Relaxed structures: BaIrGa6

In BaIrGa6, one Ba atom in 4 was replaced by K or La. All runs used one cell of 32 atoms, in which the atoms and the lattice relaxed.

BaIrGa6 (P4/mmm), relaxed in PBEsol (GPAW):
{"group": "P4/mmm", "cell": {"a": 4.373, "c": 8.293}, "sites": [["Ba", "1a", 0, 0, 0], ["Ga", "2h", 0.5, 0.5, 0.153], ["Ga", "4i", 0, 0.5, 0.3379], ["Ir", "1b", 0, 0, 0.5]]}

BaIrGa6 (P4/mmm), relaxed in LDA (our DFT code):
{"group": "P4/mmm", "cell": {"a": 4.326, "c": 8.125}, "sites": [["Ba", "1a", 0, 0, 0], ["Ga", "2h", 0.5, 0.5, 0.1534], ["Ga", "4i", 0, 0.5, 0.3363], ["Ir", "1b", 0, 0, 0.5]]}

BaIrGa6 (P4/mmm), relaxed in r2SCAN+SOC (our DFT code):
{"group": "P4/mmm", "cell": {"a": 4.408, "c": 8.245}, "sites": [["Ba", "1a", 0, 0, 0], ["Ga", "2h", 0.5, 0.5, 0.1553], ["Ga", "4i", 0, 0.5, 0.3388], ["Ir", "1b", 0, 0, 0.5]]}

BaIrGa6 (P4/mmm), relaxed in HSE06 (our DFT code):
{"group": "P4/mmm", "cell": {"a": 4.395, "c": 8.35}, "sites": [["Ba", "1a", 0, 0, 0], ["Ga", "2h", 0.5, 0.5, 0.1534], ["Ga", "4i", 0, 0.5, 0.3397], ["Ir", "1b", 0, 0, 0.5]]}

BaIrGa6 (P4/mmm), relaxed in HSE03 (our DFT code):
{"group": "P4/mmm", "cell": {"a": 4.401, "c": 8.357}, "sites": [["Ba", "1a", 0, 0, 0], ["Ga", "2h", 0.5, 0.5, 0.1535], ["Ga", "4i", 0, 0.5, 0.3397], ["Ir", "1b", 0, 0, 0.5]]}

K substituting for Ba in BaIrGa6 (P4/mmm), 1 in 4, relaxed in r2SCAN (our DFT code):
{"group": "I4/mmm", "cell": {"a": 8.777, "c": 16.572}, "sites": [["Ba", "2b", 0, 0, 0.5], ["Ba", "4c", 0, 0.5, 0], ["Ga", "16m", 0.2476, 0.2476, 0.0773], ["Ga", "16n", 0, 0.2478, 0.1706], ["Ga", "16n", 0, 0.2514, 0.332], ["Ir", "4d", 0, 0.5, 0.25], ["Ir", "4e", 0, 0, 0.2532], ["K", "2a", 0, 0, 0]]}

K substituting for Ba in BaIrGa6 (P4/mmm), 1 in 4, relaxed in PBEsol (GPAW):
{"group": "I4/mmm", "cell": {"a": 8.712, "c": 16.67}, "sites": [["Ba", "2b", 0, 0, 0.5], ["Ba", "4c", 0, 0.5, 0], ["Ga", "16m", 0.2476, 0.2476, 0.0762], ["Ga", "16n", 0, 0.248, 0.1705], ["Ga", "16n", 0, 0.2513, 0.3327], ["Ir", "4d", 0, 0.5, 0.25], ["Ir", "4e", 0, 0, 0.2533], ["K", "2a", 0, 0, 0]]}

K substituting for Ba in BaIrGa6 (P4/mmm), 1 in 4, relaxed in LDA (our DFT code):
{"group": "I4/mmm", "cell": {"a": 8.613, "c": 16.338}, "sites": [["Ba", "2b", 0, 0, 0.5], ["Ba", "4c", 0, 0.5, 0], ["Ga", "16m", 0.2476, 0.2476, 0.0763], ["Ga", "16n", 0, 0.2479, 0.1695], ["Ga", "16n", 0, 0.2513, 0.3335], ["Ir", "4d", 0, 0.5, 0.25], ["Ir", "4e", 0, 0, 0.2533], ["K", "2a", 0, 0, 0]]}

K substituting for Ba in BaIrGa6 (P4/mmm), 1 in 4, relaxed in r2SCAN+SOC (our DFT code):
{"group": "I4/mmm", "cell": {"a": 8.781, "c": 16.552}, "sites": [["Ba", "2b", 0, 0, 0.5], ["Ba", "4c", 0, 0.5, 0], ["Ga", "16m", 0.2476, 0.2476, 0.0774], ["Ga", "16n", 0, 0.2477, 0.1705], ["Ga", "16n", 0, 0.2515, 0.3319], ["Ir", "4d", 0, 0.5, 0.25], ["Ir", "4e", 0, 0, 0.2533], ["K", "2a", 0, 0, 0]]}

K substituting for Ba in BaIrGa6 (P4/mmm), 1 in 4, relaxed in HSE06 (our DFT code):
{"group": "I4/mmm", "cell": {"a": 8.763, "c": 16.76}, "sites": [["Ba", "2b", 0, 0, 0.5], ["Ba", "4c", 0, 0.5, 0], ["Ga", "16m", 0.2477, 0.2477, 0.0765], ["Ga", "16n", 0, 0.2482, 0.1714], ["Ga", "16n", 0, 0.2515, 0.3318], ["Ir", "4d", 0, 0.5, 0.25], ["Ir", "4e", 0, 0, 0.2533], ["K", "2a", 0, 0, 0]]}

La substituting for Ba in BaIrGa6 (P4/mmm), 1 in 4, relaxed in r2SCAN (our DFT code):
{"group": "I4/mmm", "cell": {"a": 8.753, "c": 16.46}, "sites": [["Ba", "2b", 0, 0, 0.5], ["Ba", "4c", 0, 0.5, 0], ["Ga", "16m", 0.2463, 0.2463, 0.0764], ["Ga", "16n", 0, 0.2479, 0.1685], ["Ga", "16n", 0, 0.2514, 0.3315], ["Ir", "4d", 0, 0.5, 0.25], ["Ir", "4e", 0, 0, 0.2514], ["La", "2a", 0, 0, 0]]}

La substituting for Ba in BaIrGa6 (P4/mmm), 1 in 4, relaxed in PBEsol (GPAW):
{"group": "I4/mmm", "cell": {"a": 8.693, "c": 16.532}, "sites": [["Ba", "2b", 0, 0, 0.5], ["Ba", "4c", 0, 0.5, 0], ["Ga", "16m", 0.2463, 0.2463, 0.0755], ["Ga", "16n", 0, 0.2481, 0.1685], ["Ga", "16n", 0, 0.2512, 0.3322], ["Ir", "4d", 0, 0.5, 0.25], ["Ir", "4e", 0, 0, 0.2514], ["La", "2a", 0, 0, 0]]}

La substituting for Ba in BaIrGa6 (P4/mmm), 1 in 4, relaxed in LDA (our DFT code):
{"group": "I4/mmm", "cell": {"a": 8.605, "c": 16.19}, "sites": [["Ba", "2b", 0, 0, 0.5], ["Ba", "4c", 0, 0.5, 0], ["Ga", "16m", 0.2467, 0.2467, 0.0758], ["Ga", "16n", 0, 0.2483, 0.1675], ["Ga", "16n", 0, 0.2511, 0.3327], ["Ir", "4d", 0, 0.5, 0.25], ["Ir", "4e", 0, 0, 0.251], ["La", "2a", 0, 0, 0]]}

La substituting for Ba in BaIrGa6 (P4/mmm), 1 in 4, relaxed in r2SCAN+SOC (our DFT code):
{"group": "I4/mmm", "cell": {"a": 8.76, "c": 16.435}, "sites": [["Ba", "2b", 0, 0, 0.5], ["Ba", "4c", 0, 0.5, 0], ["Ga", "16m", 0.2463, 0.2463, 0.0764], ["Ga", "16n", 0, 0.2478, 0.1685], ["Ga", "16n", 0, 0.2515, 0.3314], ["Ir", "4d", 0, 0.5, 0.25], ["Ir", "4e", 0, 0, 0.2515], ["La", "2a", 0, 0, 0]]}

La substituting for Ba in BaIrGa6 (P4/mmm), 1 in 4, relaxed in HSE06 (our DFT code):
{"group": "I4/mmm", "cell": {"a": 8.735, "c": 16.631}, "sites": [["Ba", "2b", 0, 0, 0.5], ["Ba", "4c", 0, 0.5, 0], ["Ga", "16m", 0.2463, 0.2463, 0.0756], ["Ga", "16n", 0, 0.2479, 0.169], ["Ga", "16n", 0, 0.2514, 0.3312], ["Ir", "4d", 0, 0.5, 0.25], ["Ir", "4e", 0, 0, 0.2514], ["La", "2a", 0, 0, 0]]}

La substituting for Ba in BaIrGa6 (P4/mmm), 1 in 4, relaxed in HSE03 (our DFT code):
{"group": "I4/mmm", "cell": {"a": 8.747, "c": 16.645}, "sites": [["Ba", "2b", 0, 0, 0.5], ["Ba", "4c", 0, 0.5, 0], ["Ga", "16m", 0.2463, 0.2463, 0.0757], ["Ga", "16n", 0, 0.2479, 0.169], ["Ga", "16n", 0, 0.2514, 0.3312], ["Ir", "4d", 0, 0.5, 0.25], ["Ir", "4e", 0, 0, 0.2514], ["La", "2a", 0, 0, 0]]}
